Crystal record: TiMnPtTl (F-43m)

This crystal was built from TiMnPtAl (F-43m) by replacing Al by Tl.

The geometry is from r2SCAN (VASP, 500 eV cutoff) under symmetry constraints. Values from the machine-learned potential PET-OMat-S follow a separate relaxation.

Computing times, on virtual CPUs of a shared Intel Xeon server
Method | k-points | One run
r2SCAN (VASP) | 11×11×11 | not given
r2SCAN (GPAW) | 11×11×11 | 2 min on 8 CPUs
rSCAN (GPAW) | 11×11×11 | 14 min on 2 CPUs
TASK (VASP) | 11×11×11 | not given
HSE06 (VASP) | 6×6×6 | not given
PET-OMat-S | n/a | under 1 s on 1 CPU
PBEsol+DMFT (w2dynamics) | 16×16×16 | not given
One run is the wall time to compute the 4-atom cell from scratch, at fixed geometry with those k-points, plus any analysis of its bands, orbitals and charges, which differs between methods. DMFT's k-points and times are for primitive cells, which can have fewer atoms, and one run covers its bands and all the iterations of its loop.

A machine-learned potential finds that this structure, once disturbed, distorts and gains at least 79 meV per atom. r2SCAN tends to overstate a metal's moments. The formation energy's elemental references include antiferromagnetic fcc Mn. Bulk TiMnPtTl was computed with parallel spins. At its relaxed geometry under PBEsol, one antiparallel start ends within 15 meV per magnetic atom, so the true order is left open. That test may not hold for r2SCAN, which finds much larger moments.

The crystal is cubic (F-43m). Its primitive cell in JSON:
{"lattice_angstrom": [[0.0, 3.242, 3.242], [3.242, 0.0, 3.242], [3.242, 3.242, 0.0]], "species": ["Tl", "Ti", "Mn", "Pt"], "fractional": [[0.5, 0.5, 0.5], [0.0, 0.0, 0.0], [0.75, 0.75, 0.75], [0.25, 0.25, 0.25]]}

Property | Method and value
Formation energy (eV/atom) | PET-OMat-S gives −0.062
Volume per atom (Å³) | PET-OMat-S gives 16.99

Dynamical mean-field theory (PBEsol+DMFT in w2dynamics; U = 6 eV and J = 0.76 eV on Mn d; U = 3.7 eV and J = 0.57 eV on Ti d) describes the paramagnet at 600 K. Such results depend on U and J. The paramagnet is a bad metal, in which d electrons of Mn scatter too strongly to form quasiparticles, so it has no mass enhancement. It has unscreened d moments of up to 3.4 μB.

At 0 K, PET-OMat-S finds it unstable against strain.